Relaxed structures: YCuW2O8

In YCuW2O8, a fraction x of the W atoms was replaced by Mo. Every composition used one cell of 12 atoms with 2 of these sites, and the atoms and the lattice relaxed.

YCuW2O8 (P-1), relaxed in r2SCAN (VASP):
{"group": "P-1", "cell": {"a": 5.014, "b": 6.028, "c": 6.035, "alpha": 109.57, "beta": 113.47, "gamma": 91.75}, "sites": [["Cu", "1e", 0.5, 0.5, 0], ["O", "2i", 0.0041, 0.7856, 0.2524], ["O", "2i", 0.0326, 0.6693, 0.6938], ["O", "2i", 0.458, 0.5238, 0.2961], ["O", "2i", 0.4899, 0.069, 0.2657], ["W", "2i", 0.2441, 0.6712, 0.4807], ["Y", "1a", 0, 0, 0]]}

YCuW2O8 (P-1), relaxed in PBEsol (GPAW):
{"group": "P-1", "cell": {"a": 4.994, "b": 5.995, "c": 6.011, "alpha": 109.57, "beta": 113.63, "gamma": 91.72}, "sites": [["Cu", "1e", 0.5, 0.5, 0], ["O", "2i", 0.0055, 0.787, 0.2528], ["O", "2i", 0.0324, 0.6703, 0.694], ["O", "2i", 0.4576, 0.5239, 0.2966], ["O", "2i", 0.4887, 0.0687, 0.2645], ["W", "2i", 0.2441, 0.6718, 0.4814], ["Y", "1a", 0, 0, 0]]}

YCuW2O8 (P-1), relaxed in vdW-DF-cx (VASP):
{"group": "P-1", "cell": {"a": 4.999, "b": 5.987, "c": 6.037, "alpha": 109.63, "beta": 113.64, "gamma": 91.52}, "sites": [["Cu", "1e", 0.5, 0.5, 0], ["O", "2i", 0.0003, 0.2146, 0.7499], ["O", "2i", 0.0319, 0.6702, 0.6944], ["O", "2i", 0.4602, 0.5227, 0.2963], ["O", "2i", 0.4904, 0.0628, 0.2642], ["W", "2i", 0.2443, 0.6726, 0.4821], ["Y", "1a", 0, 0, 0]]}

YCuW2O8 (P-1), relaxed in BEEF-vdW (VASP):
{"group": "P-1", "cell": {"a": 5.101, "b": 6.087, "c": 6.15, "alpha": 109.61, "beta": 91.86, "gamma": 113.3}, "sites": [["Cu", "1f", 0.5, 0, 0.5], ["O", "2i", 0.0173, 0.2594, 0.7903], ["O", "2i", 0.0311, 0.6932, 0.6691], ["O", "2i", 0.4565, 0.2974, 0.5271], ["O", "2i", 0.4876, 0.2627, 0.078], ["W", "2i", 0.2449, 0.4819, 0.6699], ["Y", "1a", 0, 0, 0]]}

YCuW2O8 (P-1), relaxed in vdW-DF (SIESTA):
{"group": "P-1", "cell": {"a": 5.112, "b": 6.127, "c": 6.169, "alpha": 110.05, "beta": 113.79, "gamma": 91.65}, "sites": [["Cu", "1e", 0.5, 0.5, 0], ["O", "2i", 0.0063, 0.7891, 0.2559], ["O", "2i", 0.0362, 0.6697, 0.6948], ["O", "2i", 0.4513, 0.524, 0.2965], ["O", "2i", 0.4901, 0.0695, 0.2642], ["W", "2i", 0.2423, 0.6722, 0.4794], ["Y", "1a", 0, 0, 0]]}

YCuMoWO8 (P1), relaxed in PBEsol (GPAW):
12
Lattice="-4.9596 0.0038 -0.0043 2.379 -5.5045 -0.0224 0.1853 2.2846 5.5385" pbc="T T T"
O -1.754 -1.306 0.345
O -3.106 -3.62 1.112
W -2.454 -2.12 1.786
O -3.992 -0.918 1.773
O -0.929 -2.789 2.62
O -1.453 -0.413 2.878
Cu -2.558 1.059 3.067
O 1.614 -2.299 3.659
Mo 0.059 -1.084 3.695
O -4.165 0.433 4.279
O -0.576 -1.893 5.12
Y 2.555 -3.203 5.506

YCuMoWO8 (P1), relaxed in vdW-DF-cx (VASP):
12
Lattice="-4.9714 0.0127 -0.0034 2.3945 -5.5338 -0.0141 0.1808 2.2861 5.5197" pbc="T T T"
O -1.766 -1.319 0.321
O -3.137 -3.645 1.13
W -2.461 -2.126 1.787
O -4.004 -0.917 1.778
O -0.925 -2.808 2.631
O -1.464 -0.426 2.872
Cu -2.522 1.082 2.986
O 1.615 -2.315 3.663
Mo 0.06 -1.096 3.699
O -4.169 0.437 4.267
O -0.571 -1.892 5.145
Y -2.399 -3.223 5.49

YCuMoWO8 (P1), relaxed in BEEF-vdW (VASP):
12
Lattice="-5.0889 -0.0207 -0.017 2.4137 -5.5884 -0.0391 0.2156 2.3476 5.6787" pbc="T T T"
Y 2.4 -5.58 -0.035
O -1.809 -1.302 0.423
O -3.194 -3.668 1.121
W -2.534 -2.164 1.841
O -4.104 -0.946 1.832
O -1.003 -2.858 2.656
Cu -2.459 1.143 2.882
O -1.469 -0.425 2.978
O 1.653 -2.312 3.758
Mo 0.062 -1.084 3.796
O 0.747 0.409 4.456
O -0.611 -1.946 5.197

YCuMoWO8 (P1), relaxed in vdW-DF (SIESTA):
12
Lattice="-5.0996 0.0176 -0.0232 2.4613 -5.6627 -0.0447 0.2054 2.3782 5.6394" pbc="T T T"
Y 2.442 -5.65 -0.038
O -1.812 -1.337 0.351
O -3.213 -3.698 1.106
W -2.525 -2.184 1.799
O -4.075 -0.918 1.798
O -0.992 -2.861 2.636
O -1.439 -0.405 2.916
Cu -2.522 1.154 2.97
O 1.662 -2.349 3.723
Mo 0.087 -1.073 3.764
O -4.282 0.466 4.376
O -0.582 -1.928 5.197

YCuMo2O8 (P-1), relaxed in PBEsol (GPAW):
{"group": "P-1", "cell": {"a": 4.951, "b": 5.96, "c": 6.017, "alpha": 110.25, "beta": 113.4, "gamma": 92.46}, "sites": [["Cu", "1e", 0.5, 0.5, 0], ["Mo", "2i", 0.238, 0.6737, 0.4715], ["O", "2i", 0.0095, 0.2167, 0.7514], ["O", "2i", 0.0399, 0.6719, 0.6965], ["O", "2i", 0.4461, 0.5196, 0.2907], ["O", "2i", 0.4905, 0.0652, 0.271], ["Y", "1a", 0, 0, 0]]}
